Crystal record: Ba4Hf3Se10 (I4/mmm)

This crystal was modelled from Ba4Zr3S10 (I4/mmm) by replacing S by Se, then replacing Zr by Hf.

Structure relaxed by r2SCAN in our DFT code. Also run on that structure: G0W0@r2SCAN (VASP). Relaxed separately: PBEsol (our DFT code).

Computing times, on virtual CPUs of a shared AMD EPYC server
Method | k-points | One run
r2SCAN (our DFT code) | 6×6×6 | 3 min on 2 CPUs
r2SCAN (VASP) | 6×6×6 | not given
PBEsol (our DFT code) | 6×6×6 | 1.8 min on 2 CPUs
TASK (VASP) | 6×6×6 | not given
r2SCAN+D3(BJ) (our DFT code) | 6×6×6 | 1.8 min on 2 CPUs
HISS+SOC (our DFT code) | 3×3×3 | 3.3 min on 16 CPUs
HSE06 (our DFT code) | 6×6×6 | 2.8 min on 16 CPUs
G0W0@r2SCAN (VASP) | 2×2×2 | not given
evGW@r2SCAN (VASP) | 2×2×2 | not given
One run is the wall time to compute the 17-atom cell from scratch, at fixed geometry with those k-points, plus any analysis of its bands, orbitals and charges, which differs between methods.

A machine-learned potential finds that this structure, once disturbed, distorts and gains at least 10 meV per atom. The G0W0@r2SCAN gap is rough, as its basis and k-mesh aren't fully converged.

The crystal is tetragonal (I4/mmm). Its primitive cell in fractional coordinates:
a, b, c = 5.207, 5.207, 18.915 Å; α, β, γ = 97.91°, 82.09°, 90°
Se 0.5 0 0
Se 0 0.5 0
Se 0.0706 0.9294 0.8588
Se 0.9294 0.0706 0.1412
Se 0.2136 0.7864 0.5728
Se 0.7864 0.2136 0.4272
Se 0.6391 0.8609 0.7218
Se 0.3609 0.1391 0.2782
Se 0.1391 0.3609 0.7218
Se 0.8609 0.6391 0.2782
Hf 0 0 0
Hf 0.1437 0.8563 0.7127
Hf 0.8563 0.1437 0.2873
Ba 0.3007 0.6993 0.3985
Ba 0.6993 0.3007 0.6015
Ba 0.4329 0.5671 0.1343
Ba 0.5671 0.4329 0.8657

Method | Band gap (eV) | Formation energy (eV/atom) | Volume per atom (Å³) | Harmonic-mean electron mass (m_e)
r2SCAN | 0.61 | −1.935 | 29.59 | 0.240
G0W0@r2SCAN | 0.96 | n/a | n/a | n/a
PBEsol | 0.15 | −1.664 | 28.58 | n/a

In r2SCAN the gap is indirect; the valence edge is mainly Se p; the conduction edge is mainly Hf d. evGW@r2SCAN tends to overestimate gaps. The self-consistent evGW@r2SCAN in the program VASP gives a band gap of 1.04 eV.

At 0 K, the machine-learned potential SevenNet-l3i5 finds a vibration that is very soft or unstable.